Relaxed structures: Sb2Te

A uniaxial stress strained Sb2Te along [1-100]. Positive strain is tensile. The atoms and the rest of the lattice relaxed, so that the only stress is the imposed one.

Sb2Te (P-3m1), relaxed in vdW-DF (SIESTA):
{"group": "P-3m1", "cell": {"a": 4.456, "c": 19.409}, "sites": [["Sb", "2c", 0, 0, 0.3488], ["Sb", "2d", "1/3", "2/3", 0.1056], ["Sb", "2d", "1/3", "2/3", 0.429], ["Te", "1a", 0, 0, 0], ["Te", "2d", "1/3", "2/3", 0.8052]]}

Sb2Te (P-3m1), -1.6% uniaxial strain along [1-100], relaxed in r2SCAN+D3(BJ) (our DFT code):
{"group": "C2/m", "cell": {"a": 7.341, "b": 4.331, "c": 17.902, "beta": 90.69}, "sites": [["Sb", "4i", 0.0003, 0, 0.6507], ["Sb", "4i", 0.1669, 0.5, 0.1099], ["Sb", "4i", 0.167, 0.5, 0.4343], ["Te", "2a", 0, 0, 0], ["Te", "4i", 0.1654, 0.5, 0.7954]]}

Sb2Te (P-3m1), -1.6% uniaxial strain along [1-100], relaxed in rVV10 (our DFT code):
{"group": "C2/m", "cell": {"a": 7.517, "b": 4.432, "c": 18.117, "beta": 90.65}, "sites": [["Sb", "4i", 0.0003, 0, 0.653], ["Sb", "4i", 0.1669, 0.5, 0.4324], ["Sb", "4i", 0.1669, 0.5, 0.111], ["Te", "2a", 0, 0, 0], ["Te", "4i", 0.1658, 0.5, 0.7943]]}

Sb2Te (P-3m1), -1.6% uniaxial strain along [1-100], relaxed in LDA (VASP):
{"group": "C2/m", "cell": {"a": 7.31, "b": 4.315, "c": 17.183, "beta": 90.65}, "sites": [["Sb", "4i", 0.0002, 0, 0.6538], ["Sb", "4i", 0.1666, 0.5, 0.1127], ["Sb", "4i", 0.1667, 0.5, 0.4361], ["Te", "2a", 0, 0, 0], ["Te", "4i", 0.1662, 0.5, 0.7882]]}

Sb2Te (P-3m1), -1.6% uniaxial strain along [1-100], relaxed in HSE06+D3(BJ) (our DFT code):
{"group": "C2/m", "cell": {"a": 7.224, "b": 4.266, "c": 17.207, "beta": 90.68}, "sites": [["Sb", "4i", 0.0003, 0, 0.6528], ["Sb", "4i", 0.1664, 0.5, 0.1124], ["Sb", "4i", 0.1667, 0.5, 0.4357], ["Te", "2a", 0, 0, 0], ["Te", "4i", 0.1661, 0.5, 0.7897]]}

Sb2Te (P-3m1), -1.6% uniaxial strain along [1-100], relaxed in vdW-DF (SIESTA):
{"group": "C2/m", "cell": {"a": 7.595, "b": 4.474, "c": 19.62, "beta": 90.76}, "sites": [["Sb", "4i", 0.0002, 0, 0.6515], ["Sb", "4i", 0.1675, 0.5, 0.1051], ["Sb", "4i", 0.1677, 0.5, 0.4284], ["Te", "2a", 0, 0, 0], ["Te", "4i", 0.1646, 0.5, 0.8061]]}

Sb2Te (P-3m1), -0.8% uniaxial strain along [1-100], relaxed in r2SCAN+D3(BJ) (our DFT code):
{"group": "C2/m", "cell": {"a": 7.401, "b": 4.319, "c": 17.835, "beta": 90.35}, "sites": [["Sb", "4i", 0, 0, 0.6509], ["Sb", "4i", 0.1667, 0.5, 0.1101], ["Sb", "4i", 0.1671, 0.5, 0.4343], ["Te", "2a", 0, 0, 0], ["Te", "4i", 0.1658, 0.5, 0.7952]]}

Sb2Te (P-3m1), -0.8% uniaxial strain along [1-100], relaxed in rVV10 (our DFT code):
{"group": "C2/m", "cell": {"a": 7.578, "b": 4.421, "c": 18.053, "beta": 90.33}, "sites": [["Sb", "4i", 0.0001, 0, 0.653], ["Sb", "4i", 0.1668, 0.5, 0.1111], ["Sb", "4i", 0.1668, 0.5, 0.4325], ["Te", "2a", 0, 0, 0], ["Te", "4i", 0.1662, 0.5, 0.7941]]}

Sb2Te (P-3m1), -0.8% uniaxial strain along [1-100], relaxed in LDA (VASP):
{"group": "C2/m", "cell": {"a": 7.37, "b": 4.303, "c": 17.132, "beta": 90.32}, "sites": [["Sb", "4i", 0.0001, 0, 0.6539], ["Sb", "4i", 0.1666, 0.5, 0.1127], ["Sb", "4i", 0.1666, 0.5, 0.4361], ["Te", "2a", 0, 0, 0], ["Te", "4i", 0.1665, 0.5, 0.7881]]}

Sb2Te (P-3m1), -0.8% uniaxial strain along [1-100], relaxed in HSE06+D3(BJ) (our DFT code):
{"group": "C2/m", "cell": {"a": 7.282, "b": 4.254, "c": 17.156, "beta": 90.34}, "sites": [["Sb", "4i", 0.0002, 0, 0.6528], ["Sb", "4i", 0.1664, 0.5, 0.1124], ["Sb", "4i", 0.1667, 0.5, 0.4357], ["Te", "2a", 0, 0, 0], ["Te", "4i", 0.1663, 0.5, 0.7897]]}

Sb2Te (P-3m1), -0.8% uniaxial strain along [1-100], relaxed in vdW-DF (SIESTA):
{"group": "C2/m", "cell": {"a": 7.657, "b": 4.466, "c": 19.485, "beta": 90.36}, "sites": [["Sb", "4i", 0.0002, 0, 0.6515], ["Sb", "4i", 0.1666, 0.5, 0.1055], ["Sb", "4i", 0.1669, 0.5, 0.4287], ["Te", "2a", 0, 0, 0], ["Te", "4i", 0.1661, 0.5, 0.8053]]}

Sb2Te (P-3m1), +0.8% uniaxial strain along [1-100], relaxed in r2SCAN+D3(BJ) (our DFT code):
{"group": "C2/m", "cell": {"a": 7.52, "b": 4.296, "c": 17.703, "beta": 90.34}, "sites": [["Sb", "4i", 0.0002, 0, 0.6511], ["Sb", "4i", 0.1664, 0.5, 0.5658], ["Sb", "4i", 0.1667, 0.5, 0.8897], ["Te", "2a", 0, 0, 0], ["Te", "4i", 0.1675, 0.5, 0.2052]]}

Sb2Te (P-3m1), +0.8% uniaxial strain along [1-100], relaxed in rVV10 (our DFT code):
{"group": "C2/m", "cell": {"a": 7.7, "b": 4.4, "c": 17.931, "beta": 90.31}, "sites": [["Sb", "4i", 0.0001, 0, 0.6531], ["Sb", "4i", 0.1665, 0.5, 0.5675], ["Sb", "4i", 0.1666, 0.5, 0.8888], ["Te", "2a", 0, 0, 0], ["Te", "4i", 0.1671, 0.5, 0.2061]]}

Sb2Te (P-3m1), +0.8% uniaxial strain along [1-100], relaxed in LDA (VASP):
{"group": "C2/m", "cell": {"a": 7.488, "b": 4.277, "c": 17.041, "beta": 90.31}, "sites": [["Sb", "4i", 0, 0, 0.6539], ["Sb", "4i", 0.1666, 0.5, 0.564], ["Sb", "4i", 0.1668, 0.5, 0.8872], ["Te", "2a", 0, 0, 0], ["Te", "4i", 0.1669, 0.5, 0.2119]]}

Sb2Te (P-3m1), +0.8% uniaxial strain along [1-100], relaxed in HSE06+D3(BJ) (our DFT code):
{"group": "C2/m", "cell": {"a": 7.4, "b": 4.228, "c": 17.06, "beta": 90.31}, "sites": [["Sb", "4i", 0.0001, 0, 0.6529], ["Sb", "4i", 0.1666, 0.5, 0.5645], ["Sb", "4i", 0.1669, 0.5, 0.8876], ["Te", "2a", 0, 0, 0], ["Te", "4i", 0.167, 0.5, 0.2103]]}

Sb2Te (P-3m1), +0.8% uniaxial strain along [1-100], relaxed in vdW-DF (SIESTA):
{"group": "C2/m", "cell": {"a": 7.78, "b": 4.444, "c": 19.339, "beta": 90.35}, "sites": [["Sb", "4i", 0, 0, 0.6514], ["Sb", "4i", 0.1662, 0.5, 0.5711], ["Sb", "4i", 0.1669, 0.5, 0.8944], ["Te", "2a", 0, 0, 0], ["Te", "4i", 0.1671, 0.5, 0.1948]]}

Sb2Te (P-3m1), +1.6% uniaxial strain along [1-100], relaxed in r2SCAN+D3(BJ) (our DFT code):
{"group": "C2/m", "cell": {"a": 7.58, "b": 4.285, "c": 17.64, "beta": 90.68}, "sites": [["Sb", "4i", 0.0004, 0, 0.6512], ["Sb", "4i", 0.166, 0.5, 0.5659], ["Sb", "4i", 0.1667, 0.5, 0.8896], ["Te", "2a", 0, 0, 0], ["Te", "4i", 0.1684, 0.5, 0.2054]]}

Sb2Te (P-3m1), +1.6% uniaxial strain along [1-100], relaxed in rVV10 (our DFT code):
{"group": "C2/m", "cell": {"a": 7.761, "b": 4.39, "c": 17.875, "beta": 90.6}, "sites": [["Sb", "4i", 0.0002, 0, 0.6531], ["Sb", "4i", 0.1662, 0.5, 0.5676], ["Sb", "4i", 0.1667, 0.5, 0.8887], ["Te", "2a", 0, 0, 0], ["Te", "4i", 0.1675, 0.5, 0.2062]]}

Sb2Te (P-3m1), +1.6% uniaxial strain along [1-100], relaxed in LDA (VASP):
{"group": "C2/m", "cell": {"a": 7.548, "b": 4.265, "c": 16.99, "beta": 90.63}, "sites": [["Sb", "4i", 0.0002, 0, 0.654], ["Sb", "4i", 0.1663, 0.5, 0.564], ["Sb", "4i", 0.1668, 0.5, 0.8872], ["Te", "2a", 0, 0, 0], ["Te", "4i", 0.1673, 0.5, 0.2119]]}

Sb2Te (P-3m1), +1.6% uniaxial strain along [1-100], relaxed in HSE06+D3(BJ) (our DFT code):
{"group": "C2/m", "cell": {"a": 7.458, "b": 4.217, "c": 17.016, "beta": 90.63}, "sites": [["Sb", "4i", 0.0003, 0, 0.6529], ["Sb", "4i", 0.1664, 0.5, 0.5645], ["Sb", "4i", 0.167, 0.5, 0.8875], ["Te", "2a", 0, 0, 0], ["Te", "4i", 0.1674, 0.5, 0.2103]]}

Sb2Te (P-3m1), +1.6% uniaxial strain along [1-100], relaxed in vdW-DF (SIESTA):
{"group": "C2/m", "cell": {"a": 7.842, "b": 4.435, "c": 19.237, "beta": 90.77}, "sites": [["Sb", "4i", 0.0002, 0, 0.6515], ["Sb", "4i", 0.1654, 0.5, 0.5711], ["Sb", "4i", 0.1663, 0.5, 0.894], ["Te", "2a", 0, 0, 0], ["Te", "4i", 0.169, 0.5, 0.1954]]}

Sb2Te (P-3m1), +1.6% uniaxial strain along [1-100], other dimensions held, relaxed in r2SCAN+D3(BJ) (our DFT code):
{"group": "C2/m", "cell": {"a": 7.58, "b": 4.307, "c": 17.767, "beta": 90.0}, "sites": [["Sb", "4i", 0.0007, 0, 0.3493], ["Sb", "4i", 0.1671, 0.5, 0.5662], ["Sb", "4i", 0.1683, 0.5, 0.8902], ["Te", "2a", 0, 0, 0], ["Te", "4i", 0.1647, 0.5, 0.204]]}

Sb2Te (P-3m1), +1.6% uniaxial strain along [1-100], other dimensions held, relaxed in rVV10 (our DFT code):
{"group": "C2/m", "cell": {"a": 7.761, "b": 4.41, "c": 17.991, "beta": 90.0}, "sites": [["Sb", "4i", 0.0003, 0, 0.347], ["Sb", "4i", 0.1676, 0.5, 0.5681], ["Sb", "4i", 0.1678, 0.5, 0.8891], ["Te", "2a", 0, 0, 0], ["Te", "4i", 0.1646, 0.5, 0.2051]]}

Sb2Te (P-3m1), +1.6% uniaxial strain along [1-100], other dimensions held, relaxed in LDA (VASP):
{"group": "C2/m", "cell": {"a": 7.548, "b": 4.289, "c": 17.086, "beta": 90.0}, "sites": [["Sb", "4i", 0.0004, 0, 0.3463], ["Sb", "4i", 0.1675, 0.5, 0.5644], ["Sb", "4i", 0.1675, 0.5, 0.8875], ["Te", "2a", 0, 0, 0], ["Te", "4i", 0.165, 0.5, 0.2109]]}

Sb2Te (P-3m1), +1.6% uniaxial strain along [1-100], other dimensions held, relaxed in HSE06+D3(BJ) (our DFT code):
{"group": "C2/m", "cell": {"a": 7.459, "b": 4.238, "c": 17.116, "beta": 90.0}, "sites": [["Sb", "4i", 0.0005, 0, 0.3473], ["Sb", "4i", 0.1673, 0.5, 0.5649], ["Sb", "4i", 0.1679, 0.5, 0.8879], ["Te", "2a", 0, 0, 0], ["Te", "4i", 0.1651, 0.5, 0.2094]]}

Sb2Te (P-3m1), +1.6% uniaxial strain along [1-100], other dimensions held, relaxed in vdW-DF (SIESTA):
{"group": "C2/m", "cell": {"a": 7.842, "b": 4.456, "c": 19.399, "beta": 90.0}, "sites": [["Sb", "4i", 0.0009, 0, 0.3487], ["Sb", "4i", 0.1669, 0.5, 0.5716], ["Sb", "4i", 0.1687, 0.5, 0.8948], ["Te", "2a", 0, 0, 0], ["Te", "4i", 0.164, 0.5, 0.1938]]}
